Relaxed structures: Cs2Ca2H2Cl3F

The H and F atoms of Cs2Ca2H2Cl3F were arranged in different patterns on the sites that they share. All patterns used one cell of 20 atoms with 6 of these sites, and the atoms and the lattice relaxed.

Cs2Ca2H2Cl3F (Fmmm), relaxed in r2SCAN+SOC:
{"group": "Fmmm", "cell": {"a": 9.2, "b": 10.092, "c": 10.967}, "sites": [["Ca", "8h", 0, 0.2251, 0.5], ["Cl", "4a", 0, 0, 0], ["Cl", "8c", 0, 0.25, 0.25], ["Cs", "8d", 0.25, 0, 0.25], ["F", "4b", 0, 0, 0.5], ["H", "8e", 0.25, 0.25, 0]]}

Cs2Ca2H2Cl3F (Cmme), relaxed in PBEsol:
{"group": "Cmme", "cell": {"a": 10.226, "b": 10.884, "c": 8.931}, "sites": [["Ca", "8n", 0.2317, 0.25, 0.2548], ["Cl", "4g", 0, 0.25, 0.7484], ["Cl", "8l", 0.25, 0, 0.2516], ["Cs", "4c", 0, 0, 0], ["Cs", "4d", 0, 0, 0.5], ["F", "4f", 0.25, 0.25, 0.5], ["H", "4e", 0.25, 0.25, 0], ["H", "4g", 0, 0.25, 0.2554]]}

Cs2Ca2H2Cl3F (Cmme), relaxed in r2SCAN:
{"group": "Cmme", "cell": {"a": 10.363, "b": 11.009, "c": 9.015}, "sites": [["Ca", "8n", 0.2319, 0.25, 0.255], ["Cl", "4g", 0, 0.25, 0.7468], ["Cl", "8l", 0.25, 0, 0.2524], ["Cs", "4c", 0, 0, 0], ["Cs", "4d", 0, 0, 0.5], ["F", "4f", 0.25, 0.25, 0.5], ["H", "4e", 0.25, 0.25, 0], ["H", "4g", 0, 0.25, 0.2559]]}

Cs2Ca2H2Cl3F (Cmme), relaxed in r2SCAN+SOC:
{"group": "Cmme", "cell": {"a": 10.362, "b": 11.009, "c": 9.014}, "sites": [["Ca", "8n", 0.2319, 0.25, 0.255], ["Cl", "4g", 0, 0.25, 0.7468], ["Cl", "8l", 0.25, 0, 0.2524], ["Cs", "4c", 0, 0, 0], ["Cs", "4d", 0, 0, 0.5], ["F", "4f", 0.25, 0.25, 0.5], ["H", "4e", 0.25, 0.25, 0], ["H", "4g", 0, 0.25, 0.2559]]}

Cs2Ca2H2Cl3F (Cmcm), relaxed in PBEsol:
{"group": "Cmcm", "cell": {"a": 10.891, "b": 10.246, "c": 8.874}, "sites": [["Ca", "4c", 0, 0.0176, 0.25], ["Ca", "4c", 0, 0.4815, 0.25], ["Cl", "4c", 0, 0.2515, 0.75], ["Cl", "8g", 0.2494, 0.4997, 0.25], ["Cs", "8d", 0.25, 0.25, 0], ["F", "4a", 0, 0, 0], ["H", "4b", 0, 0.5, 0], ["H", "4c", 0, 0.2495, 0.25]]}

Cs2Ca2H2Cl3F (Cmcm), relaxed in r2SCAN:
{"group": "Cmcm", "cell": {"a": 11.015, "b": 10.386, "c": 8.954}, "sites": [["Ca", "4c", 0, 0.0176, 0.25], ["Ca", "4c", 0, 0.4819, 0.25], ["Cl", "4c", 0, 0.2509, 0.75], ["Cl", "8g", 0.2497, 0.4998, 0.25], ["Cs", "8d", 0.25, 0.25, 0], ["F", "4a", 0, 0, 0], ["H", "4b", 0, 0.5, 0], ["H", "4c", 0, 0.2497, 0.25]]}

Cs2Ca2H2Cl3F (Cmcm), relaxed in r2SCAN+SOC:
{"group": "Cmcm", "cell": {"a": 11.016, "b": 10.385, "c": 8.954}, "sites": [["Ca", "4c", 0, 0.0176, 0.25], ["Ca", "4c", 0, 0.4819, 0.25], ["Cl", "4c", 0, 0.2509, 0.75], ["Cl", "8g", 0.2497, 0.4998, 0.25], ["Cs", "8d", 0.25, 0.25, 0], ["F", "4a", 0, 0, 0], ["H", "4b", 0, 0.5, 0], ["H", "4c", 0, 0.2497, 0.25]]}

Cs2Ca2H2Cl3F (C2/m), relaxed in HSE06:
{"group": "C2/m", "cell": {"a": 9.02, "b": 11.092, "c": 6.88, "beta": 130.87}, "sites": [["Ca", "4i", 0.228, 0.5, 0.4644], ["Cl", "2a", 0, 0, 0], ["Cl", "4f", 0.25, 0.25, 0.5], ["Cs", "4e", 0.25, 0.25, 0], ["F", "2d", 0, 0.5, 0.5], ["H", "2b", 0, 0.5, 0], ["H", "2c", 0, 0, 0.5]]}

Cs2Ca2H2Cl3F (C2/m), relaxed in PBEsol:
{"group": "C2/m", "cell": {"a": 8.925, "b": 10.884, "c": 6.78, "beta": 131.05}, "sites": [["Ca", "4i", 0.2275, 0.5, 0.4635], ["Cl", "2a", 0, 0, 0], ["Cl", "4f", 0.25, 0.25, 0.5], ["Cs", "4e", 0.25, 0.25, 0], ["F", "2d", 0, 0.5, 0.5], ["H", "2b", 0, 0.5, 0], ["H", "2c", 0, 0, 0.5]]}

Cs2Ca2H2Cl3F (C2/m), relaxed in r2SCAN:
{"group": "C2/m", "cell": {"a": 9.003, "b": 11.008, "c": 6.862, "beta": 130.96}, "sites": [["Ca", "4i", 0.228, 0.5, 0.464], ["Cl", "2a", 0, 0, 0], ["Cl", "4f", 0.25, 0.25, 0.5], ["Cs", "4e", 0.25, 0.25, 0], ["F", "2d", 0, 0.5, 0.5], ["H", "2b", 0, 0.5, 0], ["H", "2c", 0, 0, 0.5]]}

Cs2Ca2H2Cl3F (C2/m), relaxed in r2SCAN+SOC:
{"group": "C2/m", "cell": {"a": 9.003, "b": 11.008, "c": 6.862, "beta": 130.96}, "sites": [["Ca", "4i", 0.228, 0.5, 0.4639], ["Cl", "2a", 0, 0, 0], ["Cl", "4f", 0.25, 0.25, 0.5], ["Cs", "4e", 0.25, 0.25, 0], ["F", "2d", 0, 0.5, 0.5], ["H", "2b", 0, 0.5, 0], ["H", "2c", 0, 0, 0.5]]}
